Crystal record: Mg4ZrTaFe2Rh8 (I4/mmm)

This crystal was derived from Mg2ZrFeRh4 (P4/mmm) by replacing 50% of the Zr by Hf in an ordered pattern, then replacing Hf by Ta.

Structure relaxed by PBEsol in the program GPAW. Also run on that structure: r2SCAN (VASP) and OFR2 (VASP). Relaxed separately: the machine-learned potential PET-OMat-S.

Computing times, on virtual CPUs of a shared Intel Xeon server
Method | k-points | One run
PBEsol (GPAW) | 6×6×6 | 6.5 min on 8 CPUs
r2SCAN (VASP) | 6×6×6 | not given
OFR2 (VASP) | 6×6×6 | not given
MS-B86bl (VASP) | 6×6×6 | not given
PET-OMat-S | n/a | under 1 s on 1 CPU
PBEsol+DMFT (w2dynamics) | 6×6×6 | not given
One run is the wall time to compute the 16-atom cell from scratch, at fixed geometry with those k-points, plus any analysis of its bands, orbitals and charges, which differs between methods. DMFT's k-points and times are for primitive cells, which can have fewer atoms, and one run covers its bands and all the iterations of its loop.

OFR2 is an orbital-free form of r2SCAN, made for metals, which takes the density's Laplacian in place of the kinetic energy density. The density of states is a broadened average over interpolated bands, and can be 20% or more from the value at the Fermi level itself. Bulk Mg4ZrTaFe2Rh8 was computed with parallel spins. At its relaxed geometry under PBEsol, one antiparallel start ends about 85 meV per magnetic atom higher, and no other order was tried. A review of the runs doubts the density of states, as the average over energy may be far from the value at the Fermi level itself, and can even change the other way.

Property | Method and value
Formation energy (eV/atom) | PBEsol gives −0.478, PET-OMat-S gives −0.495
Spin moment per atom (μB) | PBEsol gives 0.54, r2SCAN gives 0.57, OFR2 gives 0.55
Volume per atom (Å³) | PBEsol gives 14.60, PET-OMat-S gives 15.05
Bulk modulus (GPa) | PET-OMat-S gives 161
Density of states within 0.4 eV of E_F (states/eV per atom) | PBEsol gives 0.47, r2SCAN gives 0.27, OFR2 gives 0.40

It has no band gap in PBEsol, and the states at the Fermi level are mainly Rh d and Fe d. Dynamical mean-field theory (PBEsol+DMFT in w2dynamics; U = 6.6 eV and J = 0.82 eV on Fe d; U = 4.5 eV and J = 0.67 eV on Rh d) describes the paramagnet at 600 K. Such results depend on U and J. The paramagnet is a bad metal, in which d electrons of Fe scatter too strongly to form quasiparticles, so it has no mass enhancement. It has unscreened d moments of up to 3.0 μB.

At 0 K, PET-OMat-S finds no imaginary vibration in a supercell of 64 atoms.

{"space_group": "I4/mmm (No. 139)", "abc_angstrom": [6.143, 6.143, 12.38], "angles": [90, 90, 90], "sites": [["Mg", "4e", 0, 0, 0.2521], ["Mg", "4c", 0, 0.5, 0], ["Fe", "4d", 0, 0.5, 0.25], ["Ta", "2a", 0, 0, 0], ["Zr", "2b", 0, 0, 0.5], ["Rh", "16m", 0.2456, 0.2456, 0.1287]]}